Mn6FePd (Pm-3)

This crystal was modelled from V6FeNi (Pm-3) by replacing V by Mn, then replacing Ni by Pd.

Structure relaxed by PBE in our DFT code. Also run on that structure: PBEsol (Quantum ESPRESSO). Relaxed separately: the machine-learned potential PET-OMat-S and r2SCAN (our DFT code).

Computing times, on virtual CPUs of a shared Intel Xeon (Granite Rapids) server
Method | k-points | One run
PBE (our DFT code) | 8×8×8 | 2.1 min on 2 CPUs
PBEsol (Quantum ESPRESSO) | 8×8×8 | not given
r2SCAN (our DFT code) | 8×8×8 | 2 min on 2 CPUs
PET-OMat-S | n/a | under 1 s on 1 CPU
One run is the wall time to compute the 8-atom cell from scratch, at fixed geometry with those k-points, plus any analysis of its bands, orbitals and charges, which differs between methods.

The formation energy's elemental references include antiferromagnetic fcc Mn. The density of states is a broadened average over interpolated bands, and can be 20% or more from the value at the Fermi level itself. Bulk Mn6FePd was computed with parallel spins. At its relaxed geometry under PBE, the lower of two antiparallel starts ends about 55 meV per magnetic atom lower, so the moment, gap and stability given are not the ground state's. A review of the runs doubts the density of states, as the average over energy may be far from the value at the Fermi level itself, and can even change the other way.

The crystal is cubic (Pm-3). Its primitive cell in extended XYZ format, in Å:
8
Lattice="4.5165 0 0 0 4.5165 0 0 0 4.5165" pbc="T T T"
Mn 0 2.258 3.317
Mn 2.258 1.2 0
Mn 3.317 0 2.258
Mn 0 2.258 1.2
Mn 2.258 3.317 0
Mn 1.2 0 2.258
Fe 2.258 2.258 2.258
Pd 0 0 0

Property | Method and value
Formation energy (eV/atom) | PBE gives 0.163, PET-OMat-S gives 0.121
Spin moment per atom (μB) | PBE gives 0.61, r2SCAN gives 3.32, PBEsol gives 0.60
Volume per atom (Å³) | PBE gives 11.52, PET-OMat-S gives 11.62
Bulk modulus (GPa) | PET-OMat-S gives 139
Density of states at E_F (states/eV per atom) | PBE gives 1.39, r2SCAN gives 0.91, PBEsol gives 1.57
Shear modulus (GPa) | PET-OMat-S gives 62
Debye temperature from elasticity (K) | PET-OMat-S gives 391

It has no band gap in PBE, and the states at the Fermi level are mainly Mn d. Local-orbital PBEsol in the program CP2K has no result, as it didn't converge within the allowed steps.

At 0 K, r2SCAN finds it unstable against strain. In PBE it is unstable against its elements.